Ca4AlGa3As4O4 (Cm)

Ca4AlGa3As4O4 was built from CaAlAsO (P63mc) by replacing 75% of the Al by Ga in an ordered pattern.

We optimised the atoms and lattice with plane-wave HSE06, keeping the symmetry. For comparison we relaxed it with r2SCAN and the machine-learned potential MACE-MPA-0+D3(BJ).

Computing times, on virtual CPUs of a shared Intel Xeon server
Method | k-points | One run
HSE06 | 6×6×6 | 2.6 min on 12 CPUs
r2SCAN | 7×7×7 | 4.1 min on 4 CPUs
r2SCAN+D3(BJ) | 7×7×7 | 3.2 min on 2 CPUs
HISS | 4×4×4 | 2.5 min on 4 CPUs
MACE-MPA-0+D3(BJ) | n/a | under 1 s on 1 CPU
One run is the wall time to compute the 16-atom cell from scratch, at fixed geometry with those k-points, plus any analysis of its bands, orbitals and charges, which differs between methods. Semilocal runs correct the energies, forces and stresses of HSE06 and HISS for a coarse k-mesh, and a single run's time leaves them out.

data_Ca4AlGa3As4O4
_symmetry_space_group_name_H-M 'Cm'
_symmetry_Int_Tables_number 8
_cell_length_a 23.957
_cell_length_b 3.9
_cell_length_c 6.754
_cell_angle_alpha 90
_cell_angle_beta 106.37
_cell_angle_gamma 90
loop_
_atom_site_label
_atom_site_fract_x
_atom_site_fract_y
_atom_site_fract_z
O1 0.0296 0 0.0289
O2 0.529 0 0.5298
O3 0.2796 0 0.2806
O4 0.782 0 0.7807
Ga1 0.1106 0 0.1099
Ga2 0.61 0 0.6109
Ga3 0.3611 0 0.362
Al1 0.8582 0 0.8571
Ca1 0.0001 0 0.6673
Ca2 0.5017 0 0.1679
Ca3 0.7525 0 0.0876
Ca4 0.2517 0 0.5833
As1 0.1512 0 0.8172
As2 0.6508 0 0.3181
As3 0.9002 0 0.2303
As4 0.4001 0 0.7366

At 0 K, MACE-MPA-0+D3(BJ) finds no imaginary vibration in a supercell of 64 atoms.

Property | HSE06 | r2SCAN | MACE-MPA-0+D3(BJ)
Band gap (eV) | 2.36 | 2.03 | n/a
Formation energy (eV/atom) | −1.769 | −1.872 | −1.783
Volume per atom (Å³) | 18.92 | 18.78 | 18.52
Bulk modulus (GPa) | n/a | n/a | 70
Harmonic-mean electron mass (m_e) | 0.288 | 0.304 | n/a

In HSE06 the gap is indirect.